Relaxed structures: Ti3Fe2Zn

In Ti3Fe2Zn, a fraction x of the Zn atoms was replaced by In. Every composition used one cell of 12 atoms with 2 of these sites, and the atoms and the lattice relaxed.

Ti3Fe2Zn (P4/mmm), relaxed in AM05 (VASP):
{"group": "P4/mmm", "cell": {"a": 2.939, "c": 9.183}, "sites": [["Fe", "2h", 0.5, 0.5, 0.1599], ["Ti", "1a", 0, 0, 0], ["Ti", "2g", 0, 0, 0.3152], ["Zn", "1d", 0.5, 0.5, 0.5]]}

Ti3Fe2Zn (P4/mmm), relaxed in N12 (VASP):
{"group": "P4/mmm", "cell": {"a": 2.937, "c": 9.236}, "sites": [["Fe", "2h", 0.5, 0.5, 0.1594], ["Ti", "1a", 0, 0, 0], ["Ti", "2g", 0, 0, 0.3128], ["Zn", "1d", 0.5, 0.5, 0.5]]}

Ti6Fe4ZnIn (I4/mmm), relaxed in PBEsol (our DFT code):
{"group": "I4/mmm", "cell": {"a": 4.123, "c": 19.58}, "sites": [["Fe", "4e", 0, 0, 0.175], ["Fe", "4e", 0, 0, 0.3251], ["In", "2b", 0, 0, 0.5], ["Ti", "4d", 0, 0.5, 0.25], ["Ti", "8g", 0, 0.5, 0.1008], ["Zn", "2a", 0, 0, 0]]}

Ti6Fe4ZnIn (I4/mmm), relaxed in AM05 (VASP):
{"group": "I4/mmm", "cell": {"a": 4.124, "c": 19.541}, "sites": [["Fe", "4e", 0, 0, 0.175], ["Fe", "4e", 0, 0, 0.3251], ["In", "2b", 0, 0, 0.5], ["Ti", "4d", 0, 0.5, 0.25], ["Ti", "8g", 0, 0.5, 0.1007], ["Zn", "2a", 0, 0, 0]]}

Ti6Fe4ZnIn (I4/mmm), relaxed in N12 (VASP):
{"group": "I4/mmm", "cell": {"a": 4.126, "c": 19.612}, "sites": [["Fe", "4e", 0, 0, 0.1751], ["Fe", "4e", 0, 0, 0.3248], ["In", "2b", 0, 0, 0.5], ["Ti", "4d", 0, 0.5, 0.25], ["Ti", "8g", 0, 0.5, 0.1018], ["Zn", "2a", 0, 0, 0]]}

Ti6Fe4ZnIn (I4/mmm), relaxed in r2SCAN+rVV10 (our DFT code):
{"group": "I4/mmm", "cell": {"a": 4.157, "c": 19.475}, "sites": [["Fe", "4e", 0, 0, 0.1745], ["Fe", "4e", 0, 0, 0.3256], ["In", "2b", 0, 0, 0.5], ["Ti", "4d", 0, 0.5, 0.25], ["Ti", "8g", 0, 0.5, 0.0997], ["Zn", "2a", 0, 0, 0]]}

Ti6Fe4ZnIn (I4/mmm), relaxed in HSE06 (our DFT code):
{"group": "I4/mmm", "cell": {"a": 4.179, "c": 19.342}, "sites": [["Fe", "4e", 0, 0, 0.1743], ["Fe", "4e", 0, 0, 0.3257], ["In", "2b", 0, 0, 0.5], ["Ti", "4d", 0, 0.5, 0.25], ["Ti", "8g", 0, 0.5, 0.0996], ["Zn", "2a", 0, 0, 0]]}

Ti3Fe2In (P4/mmm), relaxed in N12 (VASP):
{"group": "P4/mmm", "cell": {"a": 2.896, "c": 10.415}, "sites": [["Fe", "2h", 0.5, 0.5, 0.1416], ["In", "1d", 0.5, 0.5, 0.5], ["Ti", "1a", 0, 0, 0], ["Ti", "2g", 0, 0, 0.2814]]}

Ti3Fe2In (P4/mmm), relaxed in r2SCAN+rVV10 (our DFT code):
{"group": "P4/mmm", "cell": {"a": 2.906, "c": 10.463}, "sites": [["Fe", "2h", 0.5, 0.5, 0.1415], ["In", "1d", 0.5, 0.5, 0.5], ["Ti", "1a", 0, 0, 0], ["Ti", "2g", 0, 0, 0.2834]]}

Ti3Fe2In (P4/mmm), relaxed in HSE06 (our DFT code):
{"group": "P4/mmm", "cell": {"a": 2.908, "c": 10.483}, "sites": [["Fe", "2h", 0.5, 0.5, 0.1406], ["In", "1d", 0.5, 0.5, 0.5], ["Ti", "1a", 0, 0, 0], ["Ti", "2g", 0, 0, 0.282]]}
